Crystal record: Li6LaYAs4 (P2/m)

Li6LaYAs4 was built from Li6LaYBi4 (P2/m; itself made from Li3YBi2 by substitution) by replacing Bi by As.

How was it computed?
PBE: plane-wave DFT (VASP), gave the structure
SevenNet-0+D3(BJ): machine-learned potential, relaxed for itself

Computing times, on virtual CPUs of a shared server
Method | k-points | One run
PBE (VASP) | 3×5×3 | 2.5 min on 1 CPU
SevenNet-0+D3(BJ) | n/a | under 1 s on 1 CPU
One run is the wall time to compute the 12-atom cell from scratch, at fixed geometry with those k-points, plus any analysis of its bands, orbitals and charges, which differs between methods.

Where are the atoms?
The crystal is monoclinic (P2/m). Its primitive cell in JSON:
{"lattice_angstrom": [[6.9214, 0.0, -0.0045], [0.0, 4.3001, 0.0], [-0.0051, 0.0, 7.4379]], "species": ["Li", "Li", "Li", "Li", "Li", "Li", "Y", "La", "As", "As", "As", "As"], "fractional": [[0.3596, 0.0, 0.335], [0.6471, 0.5, 0.169], [0.5, 0.0, 0.0], [0.3529, 0.5, 0.831], [0.6404, 0.0, 0.665], [0.5, 0.5, 0.5], [0.0, 0.5, 0.5], [0.0, 0.0, 0.0], [0.7495, 0.0, 0.339], [0.2609, 0.5, 0.1721], [0.7391, 0.5, 0.8279], [0.2505, 0.0, 0.661]]}

What does the calculation predict?
Band gap (eV): PBE gives 0.31
Formation energy (eV/atom): PBE gives −1.018, SevenNet-0+D3(BJ) gives −1.072
Volume per atom (Å³): PBE gives 18.45, SevenNet-0+D3(BJ) gives 17.65
Bulk modulus (GPa): SevenNet-0+D3(BJ) gives 67
Harmonic-mean hole mass (m_e): PBE gives 0.35

In PBE the gap is indirect; the valence edge is mainly As p; the conduction edge is mainly Y d and La d.

What is known of its stability?
At 0 K, SevenNet-0+D3(BJ) finds no imaginary vibration in a supercell of 48 atoms.